Relaxed structures: LiRhAl2

Films of LiRhAl2 with (110) faces were cut to different thicknesses. Each has the bulk's composition, and bare surfaces. The in-plane lattice was held at the bulk's, and all atoms relaxed.

The (110) surface of LiRhAl2 (Fm-3m), 6.4 Å film, relaxed in PBEsol (Quantum ESPRESSO):
12
Lattice="4.2288 0 0 0 5.9804 0 0 0 17.2438" pbc="T T F"
Li 2.114 2.99 5.949
Al 0 1.412 6.548
Al 0 4.569 6.548
Rh 2.114 0 6.65
Li 0 0 8.622
Al 2.114 1.53 8.622
Rh 0 2.99 8.622
Al 2.114 4.45 8.622
Rh 2.114 0 10.594
Al 0 1.412 10.696
Al 0 4.569 10.696
Li 2.114 2.99 11.295

The (110) surface of LiRhAl2 (Fm-3m), 8.5 Å film, relaxed in PBEsol (Quantum ESPRESSO):
16
Lattice="4.2288 0 0 0 5.9804 0 0 0 19.3657" pbc="T T F"
Li 2.114 2.99 5.506
Rh 2.114 0 6.599
Al 0 1.479 6.56
Al 0 4.501 6.56
Al 2.114 1.564 8.475
Al 2.114 4.417 8.475
Li 0 0 8.696
Rh 0 2.99 8.797
Rh 2.114 0 10.568
Li 2.114 2.99 10.669
Al 0 1.426 10.891
Al 0 4.554 10.891
Al 2.114 1.511 12.806
Rh 0 2.99 12.766
Al 2.114 4.47 12.806
Li 0 0 13.859

The (110) surface of LiRhAl2 (Fm-3m), 10.6 Å film, relaxed in PBEsol (Quantum ESPRESSO):
20
Lattice="4.2288 0 0 0 5.9804 0 0 0 21.4876" pbc="T T F"
Li 2.114 2.99 6.129
Rh 2.114 0 6.63
Al 0 1.379 6.597
Al 0 4.601 6.597
Al 2.114 1.506 8.593
Rh 0 2.99 8.629
Al 2.114 4.474 8.593
Li 0 0 8.737
Rh 2.114 0 10.744
Al 0 1.523 10.744
Li 2.114 2.99 10.744
Al 0 4.458 10.744
Li 0 0 12.75
Al 2.114 1.506 12.894
Rh 0 2.99 12.858
Al 2.114 4.474 12.894
Rh 2.114 0 14.858
Al 0 1.379 14.891
Al 0 4.601 14.891
Li 2.114 2.99 15.359

The (110) surface of LiRhAl2 (Fm-3m), 12.7 Å film, relaxed in PBEsol (Quantum ESPRESSO):
24
Lattice="4.2288 0 0 0 5.9804 0 0 0 23.6095" pbc="T T F"
Li 2.114 2.99 6.076
Rh 2.114 0 6.638
Al 0 1.379 6.585
Al 0 4.602 6.585
Al 2.114 1.509 8.593
Rh 0 2.99 8.625
Al 2.114 4.471 8.593
Li 0 0 8.734
Rh 2.114 0 10.747
Li 2.114 2.99 10.729
Al 0 1.508 10.76
Al 0 4.473 10.76
Al 2.114 1.482 12.849
Al 2.114 4.498 12.849
Li 0 0 12.881
Rh 0 2.99 12.862
Li 2.114 2.99 14.876
Rh 2.114 0 14.985
Al 0 1.481 15.016
Al 0 4.499 15.016
Al 2.114 1.612 17.024
Rh 0 2.99 16.971
Al 2.114 4.369 17.024
Li 0 0 17.534
